Relaxed structures: LaPd4Se2

In LaPd4Se2, one La atom in 4 was replaced by K, Ba or Ce. All runs used one cell of 28 atoms, in which the atoms and the lattice relaxed.

LaPd4Se2 (P42/mnm), relaxed in r2SCAN+rVV10 (our DFT code):
{"group": "P4_2/mnm", "cell": {"a": 7.784, "c": 4.165}, "sites": [["La", "2a", 0, 0, 0], ["Pd", "8i", 0.0991, 0.3496, 0.5], ["Se", "4f", 0.2162, 0.7838, 0.5]]}

LaPd4Se2 (P42/mnm), relaxed in optB88-vdW (CP2K):
{"group": "P4_2/mnm", "cell": {"a": 7.88, "c": 4.268}, "sites": [["La", "2a", 0, 0, 0], ["Pd", "8i", 0.0991, 0.3513, 0.5], ["Se", "4f", 0.2152, 0.7848, 0.5]]}

K substituting for La in LaPd4Se2 (P42/mnm), 1 in 4, relaxed in r2SCAN (our DFT code):
{"group": "Immm", "cell": {"a": 8.278, "b": 11.125, "c": 11.183}, "sites": [["K", "2a", 0, 0, 0], ["La", "2b", 0, 0.5, 0.5], ["La", "4f", 0.2494, 0, 0.5], ["Pd", "8l", 0, 0.1253, 0.2786], ["Pd", "8l", 0, 0.374, 0.2341], ["Pd", "16o", 0.2467, 0.2298, 0.1256], ["Se", "4g", 0, 0.2921, 0], ["Se", "4h", 0, 0.2204, 0.5], ["Se", "8m", 0.2498, 0, 0.2198]]}

K substituting for La in LaPd4Se2 (P42/mnm), 1 in 4, relaxed in PBEsol (our DFT code):
{"group": "Immm", "cell": {"a": 8.202, "b": 10.97, "c": 11.035}, "sites": [["K", "2a", 0, 0, 0], ["La", "2b", 0, 0.5, 0.5], ["La", "4f", 0.2498, 0, 0.5], ["Pd", "8l", 0, 0.1255, 0.2805], ["Pd", "8l", 0, 0.374, 0.2288], ["Pd", "16o", 0.2476, 0.2261, 0.1257], ["Se", "4g", 0, 0.2896, 0], ["Se", "4h", 0, 0.2202, 0.5], ["Se", "8m", 0.2499, 0, 0.22]]}

K substituting for La in LaPd4Se2 (P42/mnm), 1 in 4, relaxed in r2SCAN+rVV10 (our DFT code):
{"group": "Immm", "cell": {"a": 8.249, "b": 11.057, "c": 11.113}, "sites": [["K", "2a", 0, 0, 0], ["La", "2b", 0, 0.5, 0.5], ["La", "4f", 0.2494, 0, 0.5], ["Pd", "8l", 0, 0.1254, 0.2787], ["Pd", "8l", 0, 0.374, 0.2323], ["Pd", "16o", 0.247, 0.2286, 0.1257], ["Se", "4g", 0, 0.2911, 0], ["Se", "4h", 0, 0.22, 0.5], ["Se", "8m", 0.2498, 0, 0.2192]]}

K substituting for La in LaPd4Se2 (P42/mnm), 1 in 4, relaxed in HSE06 (our DFT code):
{"group": "Immm", "cell": {"a": 8.181, "b": 11.108, "c": 11.228}, "sites": [["K", "2a", 0, 0, 0], ["La", "2b", 0, 0.5, 0.5], ["La", "4f", 0.2496, 0, 0.5], ["Pd", "8l", 0, 0.1244, 0.2805], ["Pd", "8l", 0, 0.3747, 0.235], ["Pd", "16o", 0.2457, 0.2292, 0.1246], ["Se", "4g", 0, 0.2921, 0], ["Se", "4h", 0, 0.2227, 0.5], ["Se", "8m", 0.25, 0.5, 0.2785]]}

K substituting for La in LaPd4Se2 (P42/mnm), 1 in 4, relaxed in HISS (our DFT code):
{"group": "Immm", "cell": {"a": 8.119, "b": 11.136, "c": 11.273}, "sites": [["K", "2a", 0, 0, 0], ["La", "2b", 0, 0.5, 0.5], ["La", "4f", 0.2492, 0, 0.5], ["Pd", "8l", 0, 0.124, 0.2804], ["Pd", "8l", 0, 0.3746, 0.2367], ["Pd", "16o", 0.2454, 0.2303, 0.1246], ["Se", "4g", 0, 0.2931, 0], ["Se", "4h", 0, 0.2236, 0.5], ["Se", "8m", 0.2499, 0.5, 0.2786]]}

K substituting for La in LaPd4Se2 (P42/mnm), 1 in 4, relaxed in optB88-vdW (CP2K):
{"group": "Immm", "cell": {"a": 8.464, "b": 11.194, "c": 11.246}, "sites": [["K", "2a", 0, 0, 0], ["La", "2b", 0, 0.5, 0.5], ["La", "4f", 0.2499, 0, 0.5], ["Pd", "8l", 0, 0.1262, 0.2799], ["Pd", "8l", 0, 0.3733, 0.2329], ["Pd", "16o", 0.2466, 0.229, 0.1266], ["Se", "4g", 0, 0.2925, 0], ["Se", "4h", 0, 0.2199, 0.5], ["Se", "8m", 0.2493, 0, 0.2184]]}

Ba substituting for La in LaPd4Se2 (P42/mnm), 1 in 4, relaxed in r2SCAN (our DFT code):
{"group": "Immm", "cell": {"a": 8.352, "b": 11.109, "c": 11.195}, "sites": [["Ba", "2a", 0, 0, 0], ["La", "2b", 0, 0.5, 0.5], ["La", "4f", 0.2476, 0, 0.5], ["Pd", "8l", 0, 0.1253, 0.281], ["Pd", "8l", 0, 0.3736, 0.2337], ["Pd", "16o", 0.2461, 0.229, 0.1255], ["Se", "4g", 0, 0.295, 0], ["Se", "4h", 0, 0.2214, 0.5], ["Se", "8m", 0.2487, 0.5, 0.2785]]}

Ba substituting for La in LaPd4Se2 (P42/mnm), 1 in 4, relaxed in PBEsol (our DFT code):
{"group": "Immm", "cell": {"a": 8.252, "b": 10.973, "c": 11.047}, "sites": [["Ba", "2a", 0, 0, 0], ["La", "2b", 0, 0.5, 0.5], ["La", "4f", 0.2481, 0, 0.5], ["Pd", "8l", 0, 0.1254, 0.282], ["Pd", "8l", 0, 0.3737, 0.2286], ["Pd", "16o", 0.2472, 0.2257, 0.1256], ["Se", "4g", 0, 0.2926, 0], ["Se", "4h", 0, 0.2213, 0.5], ["Se", "8m", 0.2487, 0.5, 0.2785]]}

Ba substituting for La in LaPd4Se2 (P42/mnm), 1 in 4, relaxed in r2SCAN+rVV10 (our DFT code):
{"group": "Immm", "cell": {"a": 8.31, "b": 11.051, "c": 11.135}, "sites": [["Ba", "2a", 0, 0, 0], ["La", "2b", 0, 0.5, 0.5], ["La", "4f", 0.2475, 0, 0.5], ["Pd", "8l", 0, 0.1253, 0.281], ["Pd", "8l", 0, 0.3735, 0.2323], ["Pd", "16o", 0.2464, 0.228, 0.1255], ["Se", "4g", 0, 0.2946, 0], ["Se", "4h", 0, 0.2212, 0.5], ["Se", "8m", 0.2487, 0.5, 0.2787]]}

Ba substituting for La in LaPd4Se2 (P42/mnm), 1 in 4, relaxed in HSE06 (our DFT code):
{"group": "Immm", "cell": {"a": 8.271, "b": 11.081, "c": 11.208}, "sites": [["Ba", "2a", 0, 0, 0], ["La", "2b", 0, 0.5, 0.5], ["La", "4f", 0.2482, 0, 0.5], ["Pd", "8l", 0, 0.1244, 0.2826], ["Pd", "8l", 0, 0.3746, 0.2333], ["Pd", "16o", 0.2457, 0.2277, 0.1245], ["Se", "4g", 0, 0.2939, 0], ["Se", "4h", 0, 0.2226, 0.5], ["Se", "8m", 0.249, 0.5, 0.2773]]}

Ba substituting for La in LaPd4Se2 (P42/mnm), 1 in 4, relaxed in HISS (our DFT code):
{"group": "Immm", "cell": {"a": 8.163, "b": 11.141, "c": 11.294}, "sites": [["Ba", "2a", 0, 0, 0], ["La", "2b", 0, 0.5, 0.5], ["La", "4f", 0.2478, 0, 0.5], ["Pd", "8l", 0, 0.1242, 0.2844], ["Pd", "8l", 0, 0.374, 0.2366], ["Pd", "16o", 0.2437, 0.2277, 0.1248], ["Se", "4g", 0, 0.2954, 0], ["Se", "4h", 0, 0.224, 0.5], ["Se", "8m", 0.2487, 0.5, 0.2772]]}
